Relaxed structures: Ta8Nb

Films of Ta8Nb with (110) faces were cut to different thicknesses. Each has the bulk's composition, and bare surfaces. The in-plane lattice was held at the bulk's, and all atoms relaxed.

The (110) surface of Ta8Nb (I4/mmm), 7.0 Å film, relaxed in r2SCAN:
9
Lattice="3.306 0 0 -1.653 7.0112 0 0 0 17.6474" pbc="T T F"
Ta 0 0 6.598
Ta 1.653 2.359 6.553
Ta 0 4.652 6.553
Nb 1.653 0 8.824
Ta 0 2.335 8.824
Ta 1.653 4.676 8.824
Ta 0 0 11.049
Ta 1.653 2.359 11.095
Ta 0 4.652 11.095

The (110) surface of Ta8Nb (I4/mmm), 7.0 Å film, relaxed in PBEsol:
9
Lattice="3.2804 0 0 -1.6402 6.9606 0 0 0 17.6474" pbc="T T F"
Ta 0 0 6.6
Ta 1.64 2.334 6.567
Ta 0 4.626 6.567
Nb 1.64 0 8.824
Ta 0 2.319 8.824
Ta 1.64 4.642 8.824
Ta 0 0 11.047
Ta 1.64 2.334 11.08
Ta 0 4.626 11.08

The (110) surface of Ta8Nb (I4/mmm), 13.9 Å film, relaxed in r2SCAN:
18
Lattice="3.306 0 0 -1.653 7.0112 0 0 0 24.6072" pbc="T T F"
Ta 1.653 2.356 6.548
Ta 0 4.656 6.548
Ta 0 0 6.601
Nb 1.653 0 8.809
Ta 0 2.336 8.796
Ta 1.653 4.675 8.796
Ta 0 0 11.126
Ta 1.653 2.345 11.136
Ta 0 4.666 11.136
Ta 1.653 0 13.481
Ta 0 2.345 13.472
Ta 1.653 4.666 13.472
Nb 0 0 15.798
Ta 1.653 2.336 15.812
Ta 0 4.675 15.812
Ta 1.653 0 18.006
Ta 0 2.356 18.06
Ta 1.653 4.656 18.06

The (110) surface of Ta8Nb (I4/mmm), 13.9 Å film, relaxed in PBEsol:
18
Lattice="3.2804 0 0 -1.6402 6.9606 0 0 0 24.6072" pbc="T T F"
Ta 0 0 6.636
Ta 1.64 2.335 6.59
Ta 0 4.625 6.59
Nb 1.64 0 8.835
Ta 0 2.319 8.824
Ta 1.64 4.642 8.824
Ta 0 0 11.14
Ta 1.64 2.327 11.148
Ta 0 4.634 11.148
Ta 1.64 0 13.468
Ta 0 2.327 13.459
Ta 1.64 4.634 13.459
Nb 0 0 15.773
Ta 1.64 2.319 15.784
Ta 0 4.642 15.784
Ta 1.64 0 17.971
Ta 0 2.335 18.017
Ta 1.64 4.625 18.017

The (110) surface of Ta8Nb (I4/mmm), 20.9 Å film, relaxed in r2SCAN:
27
Lattice="3.306 0 0 -1.653 7.0112 0 0 0 31.567" pbc="T T F"
Ta 1.653 2.354 6.527
Ta 0 4.657 6.527
Ta 0 0 6.575
Nb 1.653 0 8.781
Ta 0 2.337 8.772
Ta 1.653 4.675 8.772
Ta 0 0 11.103
Ta 1.653 2.344 11.112
Ta 0 4.667 11.112
Ta 1.653 0 13.449
Ta 0 2.342 13.437
Ta 1.653 4.669 13.437
Nb 0 0 15.783
Ta 1.653 2.333 15.783
Ta 0 4.679 15.783
Ta 1.653 0 18.118
Ta 0 2.342 18.13
Ta 1.653 4.669 18.13
Ta 0 0 20.464
Ta 1.653 2.344 20.455
Ta 0 4.667 20.455
Nb 1.653 0 22.786
Ta 0 2.337 22.795
Ta 1.653 4.675 22.795
Ta 0 0 24.991
Ta 1.653 2.354 25.04
Ta 0 4.657 25.04

The (110) surface of Ta8Nb (I4/mmm), 20.9 Å film, relaxed in PBEsol:
27
Lattice="3.2804 0 0 -1.6402 6.9606 0 0 0 31.567" pbc="T T F"
Ta 0 0 6.63
Ta 1.64 2.334 6.589
Ta 0 4.627 6.589
Nb 1.64 0 8.831
Ta 0 2.319 8.823
Ta 1.64 4.641 8.823
Ta 0 0 11.14
Ta 1.64 2.326 11.147
Ta 0 4.634 11.147
Ta 1.64 0 13.467
Ta 0 2.325 13.457
Ta 1.64 4.636 13.457
Nb 0 0 15.783
Ta 1.64 2.316 15.783
Ta 0 4.644 15.783
Ta 1.64 0 18.1
Ta 0 2.325 18.11
Ta 1.64 4.636 18.11
Ta 0 0 20.427
Ta 1.64 2.326 20.42
Ta 0 4.634 20.42
Nb 1.64 0 22.736
Ta 0 2.319 22.744
Ta 1.64 4.641 22.744
Ta 0 0 24.937
Ta 1.64 2.334 24.978
Ta 0 4.627 24.978
